Computed properties of TaW2Ag (Pm)

This crystal was built from TiW2Ag (Pm; itself made from W by substitution) by replacing Ti by Ta.

We optimised the atoms and lattice with plane-wave PBEsol in GPAW, keeping the symmetry. For comparison we relaxed it with the machine-learned potential PET-OMAD-S.

Computing times, on virtual CPUs of a shared server
Method | k-points | One run
PBEsol (GPAW) | 15×9×7 | 2.2 min on 4 CPUs
MS2 (VASP) | 15×9×7 | not given
PET-OMAD-S | n/a | under 1 s on 1 CPU
One run is the wall time to compute the 4-atom cell from scratch, at fixed geometry with those k-points, plus any analysis of its bands, orbitals and charges, which differs between methods.

The density of states is a broadened average over interpolated bands, and can be 20% or more from the value at the Fermi level itself. The Fermi velocity is from interpolated bands, which at times puts it 10 to 20% too low.

data_TaW2Ag
_symmetry_space_group_name_H-M 'Pm'
_symmetry_Int_Tables_number 6
_cell_length_a 2.702
_cell_length_b 4.506
_cell_length_c 5.488
_cell_angle_alpha 90
_cell_angle_beta 101.1
_cell_angle_gamma 90
loop_
_atom_site_label
_atom_site_fract_x
_atom_site_fract_y
_atom_site_fract_z
Ta1 0.5178 0 0.4941
Ag1 0.2284 0.5 0.7475
W1 0.9922 0 0.0179
W2 0.7616 0.5 0.2405

At 0 K, PET-OMAD-S finds a vibration that is very soft or unstable. In PBEsol it is unstable against its elements.

Formation energy (eV/atom): PBEsol gives 0.338, PET-OMAD-S gives 0.330
Volume per atom (Å³): PBEsol gives 16.39, PET-OMAD-S gives 16.35
Bulk modulus (GPa): PET-OMAD-S gives 219
Density of states at E_F (states/eV per atom): PBEsol gives 0.79
Mean Fermi velocity (10⁵ m/s): PBEsol gives 3.6

It has no band gap in PBEsol, and the states at the Fermi level are mainly W d and Ta d.